Relaxed structures: Pb2TiSnO6

In Pb2TiSnO6, every Ti atom was replaced by Zr, Ru or Hf. Each began in the structure of Pb2TiSnO6, and the atoms and the lattice relaxed within its symmetry.

Pb2RuSnO6 (P4/mmm), spin-polarized, unstable to distortion according to a learned potential, relaxed in PBEsol (VASP):
{"group": "P4/mmm", "cell": {"a": 3.967, "c": 8.154}, "sites": [["O", "2e", 0, 0.5, 0.5], ["O", "2f", 0, 0.5, 0], ["O", "2h", 0.5, 0.5, 0.2448], ["Pb", "2g", 0, 0, 0.2428], ["Ru", "1c", 0.5, 0.5, 0], ["Sn", "1d", 0.5, 0.5, 0.5]]}

Pb2HfSnO6 (P4/mmm), unstable to distortion according to a learned potential, relaxed in PBEsol (VASP):
{"group": "P4/mmm", "cell": {"a": 4.103, "c": 8.133}, "sites": [["Hf", "1c", 0.5, 0.5, 0], ["O", "2e", 0, 0.5, 0.5], ["O", "2f", 0, 0.5, 0], ["O", "2h", 0.5, 0.5, 0.2514], ["Pb", "2g", 0, 0, 0.2522], ["Sn", "1d", 0.5, 0.5, 0.5]]}

Pb2HfSnO6 (P4/mmm), held on the lattice of Pb2TiSnO6, relaxed in PBEsol (VASP):
{"group": "P4/mmm", "cell": {"a": 4.01, "c": 7.967}, "sites": [["Hf", "1c", 0.5, 0.5, 0], ["O", "2e", 0, 0.5, 0.5], ["O", "2f", 0, 0.5, 0], ["O", "2h", 0.5, 0.5, 0.2516], ["Pb", "2g", 0, 0, 0.2518], ["Sn", "1d", 0.5, 0.5, 0.5]]}
